Cs2K4Mn2O5 (P42/mnm)

The starting structure is that of Rb2K4Co2O5 (P42/mnm), with Co replaced by Mn, and Rb replaced by Cs.

Method
VASP relaxed the atoms and the lattice in PBE+U, with PBE PAW potentials (O, K_sv, Mn_pv, Cs_sv), a 520 eV cutoff, Gaussian smearing of 0.05 eV, U = 3.9 eV on Mn d and 3×3×2 k-points along the computed cell's own vectors. r2SCAN was run once at that geometry, with no U, from the same starting spins. The spins are collinear and spin–orbit coupling is left out, so no moment has an orbital part. An atom's moment is the part within a sphere round it, so the atoms' moments needn't add up to the cell's. In a test, such moments on V to Ni lay typically 0.2 to 0.4 μB from measured ordered moments. In a test, a search of spin orders like the one below ended with antiparallel spins for three in four known antiferromagnets, and with parallel ones for seven in eight ferromagnets.

Computing times, on virtual CPUs of a shared server
Method | k-points | Work | Runs | Total CPU time
PBE+U (VASP) | 3×3×2 | 1 cell of 26 atoms, relaxed | 8 | 4.2 h
r2SCAN (VASP) | 3×3×2 | 1 cell of 26 atoms, fixed geometry | 1 | 65 min
A total includes any relaxation, mostly from another method's geometry, and further runs for band edges, spin states, other properties or references, whose cells and meshes can differ.

The PBE+U formation energy is against the pure elements, each relaxed by the same method but with no U on Mn. It includes the fitted corrections of Wang et al. (2021) that the Materials Project uses: −0.687 eV for each O and −1.668 eV for each Mn. In a test on known compounds, such values lay typically 0.05 eV per atom from measured enthalpies, and over 0.18 in one case of ten. It doesn't show whether the crystal is stable against other compounds.

Structure
The crystal is tetragonal (P42/mnm). Its 26-atom cell in POSCAR format:
Cs2K4Mn2O5
1.0
7.0487 0 0
0 7.0487 0
0 0 12.1404
O K Mn Cs
10 8 4 4
Direct
0 0 0.5
0.5 0.5 0
0.2853 0.2853 0.3538
0.7147 0.7147 0.3538
0.2853 0.2853 0.6462
0.7853 0.2147 0.8538
0.2147 0.7853 0.8538
0.2147 0.7853 0.1462
0.7147 0.7147 0.6462
0.7853 0.2147 0.1462
0 0.5 0.25
0 0.5 0.75
0.5 0.5 0.7779
0 0 0.2779
0 0 0.7221
0.5 0.5 0.2221
0.5 0 0.25
0.5 0 0.75
0.7019 0.2981 0
0.2019 0.2019 0.5
0.7981 0.7981 0.5
0.2981 0.7019 0
0.8163 0.8163 0
0.6837 0.3163 0.5
0.3163 0.6837 0.5
0.1837 0.1837 0

Spin moments in μB, in the same order of atoms:
PBE+U: 0.00 0.00 0.02 −0.02 0.02 0.02 −0.02 −0.02 −0.02 0.02 0.00 0.00 0.00 0.00 0.00 0.00 0.00 0.00 4.40 4.40 −4.40 −4.40 0.00 0.00 0.00 0.00
r2SCAN: 0.00 0.00 0.06 −0.06 0.06 0.06 −0.06 −0.06 −0.06 0.06 0.00 0.00 0.00 0.00 0.00 0.00 0.00 0.00 4.22 4.22 −4.22 −4.22 0.00 0.00 0.00 0.00

Results
Net spin moment of the 26-atom cell: PBE+U gives 0.00 μB, r2SCAN gives 0.00 μB
Formation energy: PBE+U gives −1.533 eV/atom
Volume: PBE+U gives 23.20 Å³ per atom

In PBE+U the state given has antiparallel spins that cancel, and a gap at the computed k-points. Its spins started with sizes of 5 μB on Mn. The crystal was first relaxed from a start with parallel spins, and two other patterns of signs were then tried at that geometry. The lower lay 32 meV per atom of Mn below the first state, so it was relaxed in its turn and is the one given. The first had parallel spins, with a net moment of 19.96 μB for this cell. An order that wasn't tried may lie lower. The relaxation kept the symmetry of the atoms and their starting spins. Any distortions of under 0.02 Å were then averaged out.